Relaxed structures: RbLiPbCl6

Films of RbLiPbCl6 with (11-20) faces were cut to different thicknesses. Each has the bulk's composition, and bare surfaces. The in-plane lattice was held at the bulk's, and all atoms relaxed.

RbLiPbCl6 (P312), relaxed in PBEsol (Quantum ESPRESSO):
{"group": "P312", "cell": {"a": 6.581, "c": 7.286}, "sites": [["Cl", "6l", 0.0004, 0.3704, 0.7005], ["Li", "1d", "1/3", "2/3", 0.5], ["Pb", "1f", "2/3", "1/3", 0.5], ["Rb", "1a", 0, 0, 0]]}

The (11-20) surface of RbLiPbCl6 (P312), 6.6 Å film, relaxed in HSE06 (VASP):
18
Lattice="7.372 0 0 0 11.5562 0 0 0 18.7346" pbc="T T F"
Cl 5.302 9.855 5.49
Cl 3.709 7.46 7.667
Cl 2.719 11.191 7.67
Pb 4.833 9.747 7.861
Rb 6.398 5.273 8.223
Cl 3.26 3.729 8.346
Cl 5.975 0.443 8.388
Cl 6.974 8.614 8.537
Li 3.884 1.47 8.696
Li 3.488 7.248 10.038
Cl 0.398 2.836 10.198
Cl 1.397 6.221 10.347
Cl 4.112 9.507 10.388
Rb 0.974 11.052 10.512
Pb 2.54 3.969 10.874
Cl 3.663 1.682 11.067
Cl 4.653 5.413 11.065
Cl 2.07 4.077 13.245

The (11-20) surface of RbLiPbCl6 (P312), 6.6 Å film, relaxed in PBEsol (Quantum ESPRESSO):
18
Lattice="7.2862 0 0 0 11.3994 0 0 0 18.7346" pbc="T T F"
Cl 5.315 9.662 5.515
Cl 2.676 11.049 7.642
Cl 3.673 7.314 7.722
Pb 4.8 9.611 7.891
Cl 3.237 3.73 8.314
Rb 6.295 5.22 8.271
Cl 5.95 0.473 8.384
Cl 6.933 8.466 8.635
Li 3.838 1.473 8.655
Cl 0.353 2.767 10.1
Li 3.448 7.172 10.08
Cl 1.336 6.172 10.351
Cl 4.049 9.429 10.42
Rb 0.991 10.92 10.464
Pb 2.486 3.912 10.844
Cl 3.613 1.615 11.013
Cl 4.61 5.349 11.092
Cl 1.971 3.962 13.219

The (11-20) surface of RbLiPbCl6 (P312), 6.6 Å film, relaxed in r2SCAN (VASP):
18
Lattice="7.3394 0 0 0 11.4536 0 0 0 18.7346" pbc="T T F"
Cl 5.266 9.738 5.463
Cl 3.697 7.351 7.707
Cl 2.655 11.079 7.663
Pb 4.813 9.663 7.855
Rb 6.404 5.212 8.223
Cl 5.946 0.489 8.345
Cl 3.213 3.736 8.321
Cl 6.982 8.528 8.527
Li 3.813 1.472 8.655
Li 3.526 7.199 10.079
Cl 0.357 2.801 10.208
Cl 1.394 6.216 10.389
Cl 4.126 9.463 10.414
Rb 0.936 10.939 10.512
Pb 2.526 3.936 10.88
Cl 3.642 1.624 11.027
Cl 4.684 5.353 11.071
Cl 2.073 4.011 13.271

The (11-20) surface of RbLiPbCl6 (P312), 9.9 Å film, relaxed in HSE06 (VASP):
27
Lattice="7.372 0 0 0 11.5562 0 0 0 22.0255" pbc="T T F"
Cl 2.994 8.438 5.931
Cl 4.863 11.507 6.91
Cl 6.883 2.88 7.007
Pb 3.127 9.964 7.78
Cl 1.505 0.189 7.97
Li 5.092 2.153 8.006
Rb 0.355 5.574 8.094
Cl 3.198 3.744 8.553
Cl 1.572 8.491 9.232
Cl 4.852 9.131 9.417
Cl 5.418 2.008 10.47
Cl 5.368 5.667 10.697
Pb 3.686 3.763 11.013
Li 3.686 7.623 11.013
Rb 0 10.91 11.013
Cl 2.004 5.667 11.329
Cl 1.954 2.008 11.556
Cl 2.52 9.131 12.608
Cl 5.8 8.491 12.793
Cl 4.174 3.744 13.472
Rb 7.017 5.574 13.932
Li 2.28 2.153 14.019
Cl 5.867 0.189 14.055
Pb 4.245 9.964 14.245
Cl 0.489 2.88 15.018
Cl 2.509 11.507 15.116
Cl 4.378 8.438 16.094

The (11-20) surface of RbLiPbCl6 (P312), 9.9 Å film, relaxed in PBEsol (Quantum ESPRESSO):
27
Lattice="7.2862 0 0 0 11.3994 0 0 0 22.0255" pbc="T T F"
Cl 2.844 8.198 6.075
Cl 4.748 0.014 6.814
Cl 7.099 2.601 7.402
Pb 2.963 9.905 7.816
Cl 1.337 0.375 7.881
Li 5.05 1.976 8.099
Rb 0.492 5.539 8.207
Cl 3.284 3.694 8.498
Cl 1.481 8.39 9.418
Cl 4.792 9.091 9.4
Cl 5.378 1.93 10.548
Cl 5.345 5.599 10.75
Pb 3.643 3.712 11.013
Li 3.643 7.688 11.013
Rb 0 10.766 11.013
Cl 1.942 5.599 11.276
Cl 1.908 1.93 11.478
Cl 5.805 8.39 12.607
Cl 2.494 9.091 12.625
Cl 4.003 3.694 13.528
Rb 6.794 5.539 13.818
Li 2.236 1.976 13.926
Cl 5.949 0.375 14.145
Pb 4.323 9.905 14.209
Cl 0.187 2.601 14.624
Cl 2.538 0.014 15.211
Cl 4.443 8.198 15.95

The (11-20) surface of RbLiPbCl6 (P312), 9.9 Å film, relaxed in r2SCAN (VASP):
27
Lattice="7.3394 0 0 0 11.4536 0 0 0 22.0255" pbc="T T F"
Cl 2.892 8.279 6.021
Cl 4.795 0.009 6.869
Cl 7.02 2.72 7.221
Pb 3.03 9.924 7.812
Cl 1.379 0.289 7.905
Li 5.064 2.086 8.055
Rb 0.428 5.581 8.137
Cl 3.226 3.698 8.511
Cl 1.507 8.428 9.357
Cl 4.834 9.079 9.41
Cl 5.403 1.933 10.501
Cl 5.377 5.609 10.714
Pb 3.67 3.715 11.013
Li 3.67 7.631 11.013
Rb 0 10.829 11.013
Cl 1.963 5.609 11.311
Cl 1.936 1.933 11.524
Cl 2.506 9.079 12.615
Cl 5.833 8.428 12.669
Cl 4.113 3.698 13.514
Rb 6.911 5.581 13.889
Li 2.275 2.086 13.971
Cl 5.96 0.289 14.12
Pb 4.309 9.924 14.213
Cl 0.319 2.72 14.804
Cl 2.545 0.009 15.156
Cl 4.448 8.279 16.004

The (11-20) surface of RbLiPbCl6 (P312), 13.2 Å film, relaxed in HSE06 (VASP):
36
Lattice="7.372 0 0 0 11.5562 0 0 0 25.3164" pbc="T T F"
Cl 4.355 8.174 6.1
Cl 5.019 3.619 6.246
Cl 5.808 11.354 7.174
Li 4.439 1.916 7.461
Rb 7.005 5.553 7.486
Cl 2.461 0.142 7.567
Pb 3.974 9.772 7.852
Cl 2.045 8.506 8.883
Cl 1.758 3.502 9.134
Cl 4.901 2.095 9.861
Cl 4.649 5.73 9.941
Cl 5.27 9.213 9.864
Rb 0.248 0.103 10.381
Pb 3.391 3.814 11.006
Li 3.443 7.548 11.231
Cl 1.983 5.669 12.039
Cl 2.18 1.988 12.297
Cl 2.365 9.53 12.342
Cl 5.007 3.752 12.974
Cl 5.192 7.766 13.019
Cl 5.389 11.447 13.277
Li 3.929 1.77 14.086
Pb 3.981 9.592 14.311
Rb 7.124 5.881 14.936
Cl 2.723 11.508 15.375
Cl 2.102 3.435 15.453
Cl 2.471 7.873 15.456
Cl 5.614 9.28 16.183
Cl 5.327 2.728 16.434
Pb 3.398 3.994 17.465
Cl 4.911 5.92 17.749
Rb 0.367 11.331 17.831
Li 2.934 7.694 17.856
Cl 1.564 5.576 18.142
Cl 2.353 9.397 19.071
Cl 3.017 2.396 19.217

The (11-20) surface of RbLiPbCl6 (P312), 13.2 Å film, relaxed in PBEsol (Quantum ESPRESSO):
36
Lattice="7.2862 0 0 0 11.3994 0 0 0 25.3164" pbc="T T F"
Cl 4.299 7.962 6.265
Cl 4.998 3.533 6.357
Cl 5.671 11.276 7.256
Li 4.209 1.908 7.582
Rb 6.896 5.475 7.645
Cl 2.312 0.14 7.656
Pb 3.895 9.637 7.968
Cl 1.96 8.369 9.043
Cl 1.676 3.351 9.149
Cl 4.819 2.024 9.918
Cl 4.518 5.684 9.901
Cl 5.205 9.089 9.996
Rb 0.229 0.138 10.401
Pb 3.307 3.764 11.043
Li 3.353 7.51 11.166
Cl 1.87 5.636 12.022
Cl 2.33 9.472 12.326
Cl 2.133 1.927 12.366
Cl 4.956 3.772 12.991
Cl 5.153 7.626 12.95
Cl 5.416 11.336 13.295
Li 3.933 1.81 14.15
Pb 3.98 9.463 14.273
Rb 7.057 5.838 14.915
Cl 2.081 3.389 15.32
Cl 2.467 7.723 15.398
Cl 2.768 11.384 15.415
Cl 5.61 9.051 16.168
Cl 5.326 2.669 16.273
Pb 3.392 3.937 17.349
Cl 4.974 5.84 17.661
Li 3.077 7.608 17.734
Rb 0.39 11.174 17.672
Cl 1.615 5.577 18.06
Cl 2.288 9.233 18.96
Cl 2.987 2.262 19.051

The (11-20) surface of RbLiPbCl6 (P312), 13.2 Å film, relaxed in r2SCAN (VASP):
36
Lattice="7.3394 0 0 0 11.4536 0 0 0 25.3164" pbc="T T F"
Cl 4.407 7.992 6.24
Cl 5.137 3.631 6.397
Cl 5.818 11.284 7.216
Cl 2.437 0.152 7.539
Li 4.396 1.918 7.527
Rb 7.052 5.659 7.652
Pb 3.981 9.691 7.914
Cl 2.006 8.443 8.965
Cl 1.663 3.376 9.16
Cl 4.822 1.98 9.913
Cl 4.55 5.671 9.887
Cl 5.263 9.137 9.957
Rb 0.281 0.126 10.335
Pb 3.324 3.755 11.033
Li 3.398 7.504 11.18
Cl 1.901 5.639 12.037
Cl 2.355 9.482 12.331
Cl 2.144 1.917 12.368
Cl 5.195 7.643 12.949
Cl 4.984 3.755 12.985
Cl 5.438 11.365 13.279
Li 3.942 1.777 14.137
Pb 4.015 9.481 14.284
Rb 7.059 5.853 14.981
Cl 2.076 3.41 15.36
Cl 2.518 7.707 15.403
Cl 2.79 11.398 15.43
Cl 5.676 9.103 16.156
Cl 5.333 2.716 16.351
Pb 3.359 3.964 17.402
Rb 0.287 11.386 17.664
Cl 4.903 5.879 17.778
Li 2.943 7.645 17.789
Cl 1.521 5.557 18.1
Cl 2.203 9.357 18.919
Cl 2.932 2.265 19.076
